Computed properties of Sn7C3 (Imm2)

Sn7C3 was derived from Ge7Si3 (Imm2; itself made from Ge by substitution) by replacing Si by C, then replacing Ge by Sn.

The DFT code relaxed the cell in r2SCAN, with the DFT code's soft PAW datasets, plane waves to 500 eV, Gaussian smearing of 0.1 eV. A copy was also relaxed with the hybrid HSE06, PBEsol and the machine-learned potential PET-OMat-S.

Computing times, on virtual CPUs of a shared AMD EPYC server
Method | k-points | One run
r2SCAN | 8×8×8 | 3.6 min on 1 CPU
PBEsol | 8×8×8 | 1.9 min on 1 CPU
HSE06 | 8×8×8 | 60 s on 16 CPUs
PET-OMat-S | n/a | under 1 s on 1 CPU
One run is the wall time to compute the 10-atom cell from scratch, at fixed geometry with those k-points, plus any analysis of its bands, orbitals and charges, which differs between methods.

The cell's proportions changed by 42% as it relaxed. A machine-learned potential finds that this structure, once disturbed, distorts and gains at least 50 meV per atom. The formation energy's elemental references include diamond-cubic C. HSE06 tends to make a metal's bands too wide and its moments too large, so a GGA is often nearer to measurement. The density of states is a broadened average over interpolated bands, and can be 20% or more from the value at the Fermi level itself.

Orthorhombic, Imm2 (No. 44), with a = 3.545 Å, b = 3.559 Å, c = 36.074 Å
C 2b (1/2, 0, 0.4466), 2b (0, 1/2, 0.3758), 2a (0, 0, 0.5788)
Sn 2a (0, 0, 0.9810), 2a (0, 0, 0.4100), 2a (0, 0, 0.8391), 2b (1/2, 0, 0.2732), 2a (0, 0, 0.1840), 2b (0, 1/2, 0.1167), 2b (1/2, 0, 0.0449)

At 0 K, r2SCAN finds no imaginary vibration at the zone centre, though PBEsol finds it unstable against strain. In r2SCAN it is unstable against its elements.

Formation energy (eV/atom): r2SCAN gives 0.663, HSE06 gives 0.719, PBEsol gives 0.631, PET-OMat-S gives 0.634
Volume per atom (Å³): r2SCAN gives 22.76, HSE06 gives 22.43, PBEsol gives 22.15, PET-OMat-S gives 23.38
Density of states at E_F (states/eV per atom): r2SCAN gives 0.21, HSE06 gives 0.19, PBEsol gives 0.25
Highest phonon at Γ (cm⁻¹): r2SCAN gives 614, PBEsol gives 605, PET-OMat-S gives 601

It has no band gap in r2SCAN, and the states at the Fermi level are mainly Sn p and Sn s. It has none in HSE06 either.